Computed properties of CsLiBi2O6 (R3)

CsLiBi2O6 was modelled from KLiNb2O6 (R3; itself made from LiNbO3 by substitution) by replacing Nb by Bi, then replacing K by Cs.

Method
Structure relaxed by PBEsol in the program Quantum ESPRESSO. Relaxed separately: the machine-learned potential MACE-MPA-0.

Computing times, on virtual CPUs of a shared server
Method | k-points | One run
PBEsol (Quantum ESPRESSO) | 6×6×6 | 3.1 min on 6 CPUs
r2SCAN (VASP) | 6×6×6 | not given
MACE-MPA-0 | n/a | under 1 s on 1 CPU
One run is the wall time to compute the 10-atom cell from scratch, at fixed geometry with those k-points, plus any analysis of its bands, orbitals and charges, which differs between methods.

Structure
The crystal is trigonal (R3). Its primitive cell in fractional coordinates:
a, b, c = 6.02, 6.02, 6.02 Å; α, β, γ = 58.37°, 58.37°, 58.37°
Li 0.8028 0.8028 0.8028
O 0.1378 0.345 0.7402
O 0.7402 0.1378 0.345
O 0.345 0.7402 0.1378
O 0.199 0.7667 0.7186
O 0.7667 0.7186 0.199
O 0.7186 0.199 0.7667
Cs 0.2441 0.2441 0.2441
Bi 0.9986 0.9986 0.9986
Bi 0.4907 0.4907 0.4907

Properties
Property | PBEsol | MACE-MPA-0
Formation energy (eV/atom) | −1.023 | −1.157
Volume per atom (Å³) | 14.85 | 15.69
Bulk modulus (GPa) | n/a | 44

It has no band gap in PBEsol.

Stability
At 0 K, MACE-MPA-0 finds no imaginary vibration in a supercell of 80 atoms.